Relaxed structures: C6H16B2Cl4N2

Biaxial strain was applied to C6H16B2Cl4N2 in the (001) plane. Positive strain is tensile. Indices refer to the conventional cell of the ordered crystal (P-1). The atoms and the rest of the lattice relaxed, so that the only stress is the imposed one.

C6H16B2Cl4N2 (P-1), +1.5% biaxial strain in the (001) plane, relaxed in HSE06+D3 (VASP):
{"group": "P-1", "cell": {"a": 6.507, "b": 7.044, "c": 7.773, "alpha": 89.42, "beta": 67.31, "gamma": 69.72}, "sites": [["B", "2i", 0.4452, 0.8871, 0.0894], ["C", "2i", 0.0405, 0.7253, 0.6146], ["C", "2i", 0.1274, 0.2677, 0.1843], ["C", "2i", 0.4683, 0.1884, 0.2649], ["Cl", "2i", 0.1886, 0.8168, 0.1225], ["Cl", "2i", 0.4004, 0.2639, 0.7732], ["H", "2i", 0, 0.6607, 0.5105], ["H", "2i", 0.0431, 0.8754, 0.5827], ["H", "2i", 0.0642, 0.22, 0.0881], ["H", "2i", 0.1304, 0.4194, 0.158], ["H", "2i", 0.2217, 0.6282, 0.5959], ["H", "2i", 0.3421, 0.8986, 0.7766], ["H", "2i", 0.3704, 0.1592, 0.4046], ["H", "2i", 0.4387, 0.3506, 0.2667], ["N", "2i", 0.3835, 0.1282, 0.1299]]}

C6H16B2Cl4N2 (P-1), +1.5% biaxial strain in the (001) plane, relaxed in rVV10 (our DFT code):
{"group": "P-1", "cell": {"a": 6.415, "b": 6.973, "c": 7.7, "alpha": 89.39, "beta": 67.93, "gamma": 69.91}, "sites": [["B", "2i", 0.4435, 0.8846, 0.0912], ["C", "2i", 0.0439, 0.7217, 0.6089], ["C", "2i", 0.1233, 0.2742, 0.1878], ["C", "2i", 0.4771, 0.1888, 0.2684], ["Cl", "2i", 0.1777, 0.8155, 0.1259], ["Cl", "2i", 0.3955, 0.2728, 0.7698], ["H", "2i", 0.0021, 0.3397, 0.4964], ["H", "2i", 0.0481, 0.8744, 0.5785], ["H", "2i", 0.0568, 0.2279, 0.0901], ["H", "2i", 0.1292, 0.4278, 0.1621], ["H", "2i", 0.2281, 0.6209, 0.5883], ["H", "2i", 0.3309, 0.9016, 0.7743], ["H", "2i", 0.3783, 0.1594, 0.4098], ["H", "2i", 0.4498, 0.353, 0.2687], ["N", "2i", 0.3854, 0.1295, 0.1315]]}

C6H16B2Cl4N2 (P-1), +1.5% biaxial strain in the (001) plane, relaxed in r2SCAN+D3(BJ) (our DFT code):
{"group": "P-1", "cell": {"a": 6.431, "b": 7.017, "c": 7.74, "alpha": 89.59, "beta": 67.59, "gamma": 69.33}, "sites": [["B", "2i", 0.4453, 0.8863, 0.0892], ["C", "2i", 0.0435, 0.7218, 0.6087], ["C", "2i", 0.1227, 0.2725, 0.189], ["C", "2i", 0.4734, 0.1869, 0.2668], ["Cl", "2i", 0.1823, 0.8191, 0.1238], ["Cl", "2i", 0.3931, 0.2695, 0.7755], ["H", "2i", 0.0003, 0.3412, 0.4949], ["H", "2i", 0.0445, 0.8732, 0.5785], ["H", "2i", 0.0569, 0.2264, 0.093], ["H", "2i", 0.1268, 0.4245, 0.1637], ["H", "2i", 0.228, 0.6229, 0.5876], ["H", "2i", 0.3342, 0.902, 0.7771], ["H", "2i", 0.3761, 0.1564, 0.4063], ["H", "2i", 0.4423, 0.3501, 0.2697], ["N", "2i", 0.3841, 0.1287, 0.1315]]}

C6H16B2Cl4N2 (P-1), +3% biaxial strain in the (001) plane, relaxed in HSE06+D3 (VASP):
{"group": "P-1", "cell": {"a": 6.603, "b": 7.148, "c": 7.723, "alpha": 89.51, "beta": 67.21, "gamma": 69.72}, "sites": [["B", "2i", 0.4438, 0.8891, 0.0894], ["C", "2i", 0.0371, 0.7257, 0.6147], ["C", "2i", 0.1318, 0.2654, 0.1833], ["C", "2i", 0.4645, 0.1857, 0.2688], ["Cl", "2i", 0.191, 0.821, 0.1196], ["Cl", "2i", 0.4075, 0.2603, 0.7706], ["H", "2i", 0, 0.6604, 0.5089], ["H", "2i", 0.0401, 0.8734, 0.5819], ["H", "2i", 0.0714, 0.2181, 0.0853], ["H", "2i", 0.1362, 0.4145, 0.1567], ["H", "2i", 0.215, 0.6307, 0.5984], ["H", "2i", 0.3489, 0.9006, 0.7713], ["H", "2i", 0.3655, 0.1574, 0.409], ["H", "2i", 0.4361, 0.3455, 0.2711], ["N", "2i", 0.3837, 0.1268, 0.1308]]}

C6H16B2Cl4N2 (P-1), +3% biaxial strain in the (001) plane, relaxed in rVV10 (our DFT code):
{"group": "P-1", "cell": {"a": 6.511, "b": 7.076, "c": 7.639, "alpha": 89.36, "beta": 67.85, "gamma": 69.91}, "sites": [["B", "2i", 0.4415, 0.8869, 0.0918], ["C", "2i", 0.0403, 0.7213, 0.61], ["C", "2i", 0.1284, 0.2723, 0.1857], ["C", "2i", 0.4729, 0.1863, 0.2724], ["Cl", "2i", 0.1792, 0.8203, 0.1235], ["Cl", "2i", 0.4041, 0.2688, 0.7656], ["H", "2i", 0.0021, 0.3407, 0.4971], ["H", "2i", 0.0456, 0.8714, 0.5782], ["H", "2i", 0.0647, 0.2264, 0.0859], ["H", "2i", 0.1362, 0.423, 0.1591], ["H", "2i", 0.2209, 0.6223, 0.5921], ["H", "2i", 0.3384, 0.9034, 0.7685], ["H", "2i", 0.3726, 0.1579, 0.4144], ["H", "2i", 0.4471, 0.3479, 0.2729], ["N", "2i", 0.3856, 0.1283, 0.132]]}

C6H16B2Cl4N2 (P-1), +3% biaxial strain in the (001) plane, relaxed in r2SCAN+D3(BJ) (our DFT code):
{"group": "P-1", "cell": {"a": 6.526, "b": 7.12, "c": 7.679, "alpha": 89.53, "beta": 67.49, "gamma": 69.33}, "sites": [["B", "2i", 0.4432, 0.8886, 0.0897], ["C", "2i", 0.0398, 0.7217, 0.6095], ["C", "2i", 0.1278, 0.2705, 0.187], ["C", "2i", 0.4694, 0.184, 0.2709], ["Cl", "2i", 0.1837, 0.824, 0.1214], ["Cl", "2i", 0.4019, 0.2655, 0.7714], ["H", "2i", 0.0007, 0.342, 0.4957], ["H", "2i", 0.0417, 0.8703, 0.5779], ["H", "2i", 0.0647, 0.2248, 0.0891], ["H", "2i", 0.1339, 0.4197, 0.1608], ["H", "2i", 0.2208, 0.6246, 0.5911], ["H", "2i", 0.3415, 0.9042, 0.7714], ["H", "2i", 0.3706, 0.1544, 0.4109], ["H", "2i", 0.4399, 0.3447, 0.2741], ["N", "2i", 0.3844, 0.1274, 0.1321]]}

C6H16B2Cl4N2 (P-1), +4.5% biaxial strain in the (001) plane, relaxed in HSE06+D3 (VASP):
{"group": "P-1", "cell": {"a": 6.699, "b": 7.252, "c": 7.671, "alpha": 89.53, "beta": 67.03, "gamma": 69.72}, "sites": [["B", "2i", 0.4418, 0.8913, 0.0895], ["C", "2i", 0.0337, 0.7256, 0.6148], ["C", "2i", 0.1367, 0.2636, 0.1822], ["C", "2i", 0.4609, 0.1823, 0.273], ["Cl", "2i", 0.1919, 0.8262, 0.1166], ["Cl", "2i", 0.4162, 0.2572, 0.7676], ["H", "2i", 0.0004, 0.3399, 0.4927], ["H", "2i", 0.0381, 0.8706, 0.5809], ["H", "2i", 0.0787, 0.2171, 0.0823], ["H", "2i", 0.1432, 0.4099, 0.1551], ["H", "2i", 0.2082, 0.6319, 0.6007], ["H", "2i", 0.3555, 0.9035, 0.766], ["H", "2i", 0.3605, 0.1547, 0.4136], ["H", "2i", 0.4339, 0.3396, 0.2761], ["N", "2i", 0.384, 0.1254, 0.1317]]}

C6H16B2Cl4N2 (P-1), +4.5% biaxial strain in the (001) plane, relaxed in rVV10 (our DFT code):
{"group": "P-1", "cell": {"a": 6.606, "b": 7.18, "c": 7.59, "alpha": 89.27, "beta": 67.64, "gamma": 69.92}, "sites": [["B", "2i", 0.439, 0.8894, 0.0923], ["C", "2i", 0.0374, 0.7206, 0.6112], ["C", "2i", 0.1331, 0.2706, 0.1835], ["C", "2i", 0.4686, 0.1837, 0.276], ["Cl", "2i", 0.18, 0.8257, 0.1212], ["Cl", "2i", 0.4137, 0.2647, 0.7615], ["H", "2i", 0.0019, 0.3418, 0.4975], ["H", "2i", 0.044, 0.8679, 0.5779], ["H", "2i", 0.0723, 0.2253, 0.0819], ["H", "2i", 0.1433, 0.4185, 0.1559], ["H", "2i", 0.2143, 0.6231, 0.596], ["H", "2i", 0.3458, 0.9055, 0.7632], ["H", "2i", 0.3665, 0.1563, 0.4186], ["H", "2i", 0.4445, 0.3427, 0.2766], ["N", "2i", 0.3857, 0.1271, 0.1324]]}

C6H16B2Cl4N2 (P-1), +4.5% biaxial strain in the (001) plane, relaxed in r2SCAN+D3(BJ) (our DFT code):
{"group": "P-1", "cell": {"a": 6.621, "b": 7.224, "c": 7.624, "alpha": 89.44, "beta": 67.32, "gamma": 69.33}, "sites": [["B", "2i", 0.4408, 0.8911, 0.0902], ["C", "2i", 0.0367, 0.7212, 0.6106], ["C", "2i", 0.1327, 0.2689, 0.1849], ["C", "2i", 0.4651, 0.1812, 0.2749], ["Cl", "2i", 0.1843, 0.8295, 0.1188], ["Cl", "2i", 0.4117, 0.2615, 0.7671], ["H", "2i", 0.0008, 0.3428, 0.4963], ["H", "2i", 0.0399, 0.8672, 0.5774], ["H", "2i", 0.0724, 0.2238, 0.085], ["H", "2i", 0.1411, 0.4151, 0.1579], ["H", "2i", 0.214, 0.6256, 0.5948], ["H", "2i", 0.349, 0.9066, 0.7656], ["H", "2i", 0.3645, 0.1525, 0.4155], ["H", "2i", 0.4374, 0.3393, 0.2784], ["N", "2i", 0.3846, 0.1262, 0.1326]]}

C6H16B2Cl4N2 (P-1), +4.5% biaxial strain in the (001) plane, other dimensions held, relaxed in HSE06+D3 (VASP):
{"group": "P-1", "cell": {"a": 6.701, "b": 7.252, "c": 7.927, "alpha": 89.41, "beta": 66.15, "gamma": 69.73}, "sites": [["B", "2i", 0.442, 0.8917, 0.0888], ["C", "2i", 0.0339, 0.7246, 0.6165], ["C", "2i", 0.1352, 0.2648, 0.1836], ["C", "2i", 0.4658, 0.1828, 0.2619], ["Cl", "2i", 0.1886, 0.8278, 0.1223], ["Cl", "2i", 0.4126, 0.2567, 0.7759], ["H", "2i", 0.0033, 0.3398, 0.4854], ["H", "2i", 0.0384, 0.8696, 0.5833], ["H", "2i", 0.0745, 0.2191, 0.0892], ["H", "2i", 0.1415, 0.4111, 0.1568], ["H", "2i", 0.2102, 0.6298, 0.5983], ["H", "2i", 0.3491, 0.9037, 0.7802], ["H", "2i", 0.3666, 0.1558, 0.4004], ["H", "2i", 0.4391, 0.34, 0.264], ["N", "2i", 0.3849, 0.1258, 0.1289]]}

C6H16B2Cl4N2 (P-1), +4.5% biaxial strain in the (001) plane, other dimensions held, relaxed in rVV10 (our DFT code):
{"group": "P-1", "cell": {"a": 6.606, "b": 7.179, "c": 7.8, "alpha": 89.56, "beta": 67.56, "gamma": 69.91}, "sites": [["B", "2i", 0.4413, 0.889, 0.0905], ["C", "2i", 0.0329, 0.7223, 0.6131], ["C", "2i", 0.1336, 0.2704, 0.1853], ["C", "2i", 0.4757, 0.1832, 0.2668], ["Cl", "2i", 0.1807, 0.8253, 0.1236], ["Cl", "2i", 0.4064, 0.2652, 0.7709], ["H", "2i", 0.0097, 0.3392, 0.4911], ["H", "2i", 0.0381, 0.87, 0.5818], ["H", "2i", 0.0697, 0.226, 0.0882], ["H", "2i", 0.1422, 0.4188, 0.1595], ["H", "2i", 0.2114, 0.6243, 0.5944], ["H", "2i", 0.3377, 0.9062, 0.7752], ["H", "2i", 0.3771, 0.1556, 0.4066], ["H", "2i", 0.4511, 0.3424, 0.2677], ["N", "2i", 0.3879, 0.127, 0.1303]]}

C6H16B2Cl4N2 (P-1), +4.5% biaxial strain in the (001) plane, other dimensions held, relaxed in r2SCAN+D3(BJ) (our DFT code):
{"group": "P-1", "cell": {"a": 6.623, "b": 7.224, "c": 7.876, "alpha": 89.6, "beta": 66.66, "gamma": 69.34}, "sites": [["B", "2i", 0.4422, 0.891, 0.0887], ["C", "2i", 0.0362, 0.7214, 0.6121], ["C", "2i", 0.1308, 0.2692, 0.187], ["C", "2i", 0.4699, 0.1819, 0.2644], ["Cl", "2i", 0.1833, 0.8295, 0.1228], ["Cl", "2i", 0.4058, 0.2614, 0.777], ["H", "2i", 0.0038, 0.3425, 0.4896], ["H", "2i", 0.0383, 0.8676, 0.5802], ["H", "2i", 0.0679, 0.2243, 0.0924], ["H", "2i", 0.1379, 0.4158, 0.1609], ["H", "2i", 0.2157, 0.6255, 0.5922], ["H", "2i", 0.3426, 0.9063, 0.7794], ["H", "2i", 0.3714, 0.1536, 0.4025], ["H", "2i", 0.4417, 0.3401, 0.2675], ["N", "2i", 0.3853, 0.1265, 0.1302]]}
